Relaxed structures: TlGaSeTe

In TlGaSeTe, one Te atom in 7 was replaced by Br or Bi. All runs used one cell of 28 atoms, in which the atoms and the lattice relaxed.

TlGaSeTe (R3m), relaxed in r2SCAN+D3(BJ) (VASP):
{"group": "R3m", "cell": {"a": 4.096, "c": 25.001}, "sites": [["Ga", "3a", 0, 0, 0.1098], ["Se", "3a", 0, 0, 0.6174], ["Te", "3a", 0, 0, 0.8255], ["Tl", "3a", 0, 0, 0.0049]]}

Br substituting for Te in TlGaSeTe (R3m), 1 in 7, relaxed in r2SCAN+D3(BJ) (VASP) (doubtful):
{"group": "R3", "cell": {"a": 10.837, "c": 25.071}, "sites": [["Br", "3a", 0, 0, 0.1885], ["Ga", "3a", 0, 0, 0.8872], ["Ga", "9b", 0.048, 0.8093, 0.555], ["Ga", "9b", 0.1299, 0.4124, 0.8927], ["Se", "3a", 0, 0, 0.3849], ["Se", "9b", 0.0434, 0.811, 0.0492], ["Se", "9b", 0.1454, 0.4316, 0.3826], ["Te", "9b", 0.0482, 0.8093, 0.8379], ["Te", "9b", 0.1433, 0.4279, 0.1716], ["Tl", "3a", 0, 0, 0.9924], ["Tl", "9b", 0.0477, 0.8092, 0.6604], ["Tl", "9b", 0.1432, 0.4278, 0.9984]]}

Br substituting for Te in TlGaSeTe (R3m), 1 in 7, relaxed in rev-vdW-DF2 (VASP):
{"group": "R3", "cell": {"a": 10.95, "c": 24.802}, "sites": [["Br", "3a", 0, 0, 0.1856], ["Ga", "3a", 0, 0, 0.8851], ["Ga", "9b", 0.0484, 0.8094, 0.5534], ["Ga", "9b", 0.1298, 0.4117, 0.8916], ["Se", "3a", 0, 0, 0.3888], ["Se", "9b", 0.0434, 0.8111, 0.0522], ["Se", "9b", 0.1458, 0.4318, 0.3856], ["Te", "9b", 0.048, 0.8084, 0.8344], ["Te", "9b", 0.1436, 0.4276, 0.1688], ["Tl", "3a", 0, 0, 0.9933], ["Tl", "9b", 0.0481, 0.809, 0.6616], ["Tl", "9b", 0.1435, 0.4282, 0.0001]]}

Bi substituting for Te in TlGaSeTe (R3m), 1 in 7, relaxed in r2SCAN+D3(BJ) (VASP):
{"group": "R3", "cell": {"a": 10.926, "c": 24.583}, "sites": [["Bi", "3a", 0, 0, 0.1634], ["Ga", "3a", 0, 0, 0.8892], ["Ga", "9b", 0.044, 0.8072, 0.5573], ["Ga", "9b", 0.1486, 0.4347, 0.8862], ["Se", "3a", 0, 0, 0.3823], ["Se", "9b", 0.0485, 0.8117, 0.0509], ["Se", "9b", 0.1412, 0.4272, 0.3844], ["Te", "9b", 0.0449, 0.8088, 0.8419], ["Te", "9b", 0.1416, 0.4318, 0.1759], ["Tl", "3a", 0, 0, 0.9955], ["Tl", "9b", 0.0474, 0.8097, 0.6643], ["Tl", "9b", 0.1424, 0.4283, 0.9944]]}

Bi substituting for Te in TlGaSeTe (R3m), 1 in 7, relaxed in rev-vdW-DF2 (VASP):
{"group": "R3", "cell": {"a": 11.042, "c": 24.454}, "sites": [["Bi", "3a", 0, 0, 0.1601], ["Ga", "3a", 0, 0, 0.8872], ["Ga", "9b", 0.0437, 0.807, 0.5564], ["Ga", "9b", 0.1492, 0.4357, 0.885], ["Se", "3a", 0, 0, 0.3851], ["Se", "9b", 0.0484, 0.8126, 0.0531], ["Se", "9b", 0.1412, 0.427, 0.3871], ["Te", "9b", 0.045, 0.8084, 0.8396], ["Te", "9b", 0.1415, 0.432, 0.1738], ["Tl", "3a", 0, 0, 0.9955], ["Tl", "9b", 0.0476, 0.8099, 0.6656], ["Tl", "9b", 0.1425, 0.4285, 0.9954]]}
